BaCd3Sn2O8 (Pm)

This crystal was derived from Ca2PtO4 (Pbam) by replacing Ca by Ba, then replacing Pt by Sn, then replacing 75% of the Ba by Cd in an ordered pattern.

The geometry is from r2SCAN (500 eV cutoff) under symmetry constraints. Single-point runs followed with the hybrid HSE06. Values from PBEsol follow a separate relaxation.

Computing times, on virtual CPUs of a shared AMD EPYC server
Method | k-points | One run
r2SCAN | 4×2×7 | 69 s on 1 CPU
PBEsol | 4×2×7 | 50 s on 1 CPU
r2SCAN+D3(BJ) | 4×2×7 | 51 s on 1 CPU
HSE06 | 3×2×5 | 1.8 min on 1 CPU
One run is the wall time to compute the 14-atom cell from scratch, at fixed geometry with those k-points, plus any analysis of its bands, orbitals and charges, which differs between methods. Semilocal runs correct the energies, forces and stresses of HSE06 for a coarse k-mesh, and a single run's time leaves them out.

The HSE06 k-mesh is coarse, which can put its gap about 0.05 eV off.

The crystal is monoclinic (Pm). Its primitive cell in POSCAR format:
BaCd3Sn2O8
1.0
5.7455 0.0155 0
0.0259 10.2413 0
0 0 3.2612
O Cd Ba Sn
8 3 1 2
Direct
0.2325 0.0144 0
0.7767 0.9452 0
0.717 0.4561 0
0.2765 0.5634 0
0.1365 0.799 0.5
0.9104 0.1823 0.5
0.6454 0.6918 0.5
0.3287 0.3372 0.5
0.0502 0.3366 0
0.9384 0.6823 0
0.4368 0.8136 0
0.5549 0.1788 0
0.0056 0.9858 0.5
0.4904 0.5134 0.5

Ba has 6 O at 2.51 to 2.70 Å; Sn has 6 O at 2.03 to 2.17 Å.

Property | r2SCAN | HSE06 | PBEsol
Band gap (eV) | 1.52 | 2.42 | 0.95
Formation energy (eV/atom) | −1.746 | n/a | −1.599
Volume per atom (Å³) | 13.71 | n/a | 13.60
Mean static permittivity | 14.8 | n/a | n/a
Bulk modulus (GPa) | n/a | n/a | 131
Harmonic-mean electron mass (m_e) | 0.243 | 0.252 | 0.213

In r2SCAN the gap is nearly direct; the valence edge is mainly O p; the conduction edge is mainly Cd s and O s.

At 0 K, r2SCAN finds no imaginary vibration at the zone centre. Its r2SCAN energy of mixing from Ba2SnO4 and Cd2SnO4 in the Pbam structure is +31 meV/atom.